Computed properties of Mn2CoPd3Ni9 (Cm)

Mn2CoPd3Ni9 was derived from CoPdNi3 (R3m; itself made from Ni by substitution) by replacing 66.7% of the Co by Mn in an ordered pattern.

Method
PBEsol: plane-wave DFT (VASP), gave the structure
PET-OMat-S: machine-learned potential, relaxed for itself

Computing times, on virtual CPUs of a shared Intel Xeon server
Method | k-points | One run
PBEsol (VASP) | 8×8×3 | 4.2 min on 16 CPUs
PET-OMat-S | n/a | under 1 s on 1 CPU
One run is the wall time to compute the 15-atom cell from scratch, at fixed geometry with those k-points, plus any analysis of its bands, orbitals and charges, which differs between methods.

The formation energy's elemental references include antiferromagnetic fcc Mn. The density of states is a broadened average over interpolated bands, and can be 20% or more from the value at the Fermi level itself. The spins were started parallel, and another order may lie lower.

Properties
Property | PBEsol | PET-OMat-S
Formation energy (eV/atom) | 0.073 | 0.042
Spin moment per atom (μB) | 0.93 | n/a
Volume per atom (Å³) | 11.61 | 12.17
Bulk modulus (GPa) | n/a | 172
Density of states within 0.4 eV of E_F (states/eV per atom) | 1.43 | n/a

It has no band gap in PBEsol, and the states at the Fermi level are mainly Ni d.

Stability
At 0 K, PET-OMat-S finds no imaginary vibration in a supercell of 60 atoms. In PBEsol it is unstable against its elements.

Structure
The crystal is monoclinic (Cm). Its primitive cell in extended XYZ format, in Å:
15
Lattice="-0.0008 4.4321 0.0004 3.8379 -2.2167 0.0004 -1.2808 -0.7395 -10.2403" pbc="T T T"
Mn 2.558 -1.478 -2.014
Mn 1.279 0.738 -2.014
Co -0.001 2.954 -2.011
Ni 0.001 4.415 -0.029
Ni 2.574 0.008 -0.029
Ni 1.265 2.225 -0.029
Ni 2.567 1.47 -3.972
Ni 1.267 -0.746 -3.972
Ni -0.002 1.489 -3.972
Ni 2.557 -1.484 -8.311
Ni 1.273 0.74 -8.311
Ni 0.004 2.957 -8.312
Pd 2.556 -0.002 -6.154
Pd 1.279 2.215 -6.153
Pd -0.001 0.001 -6.154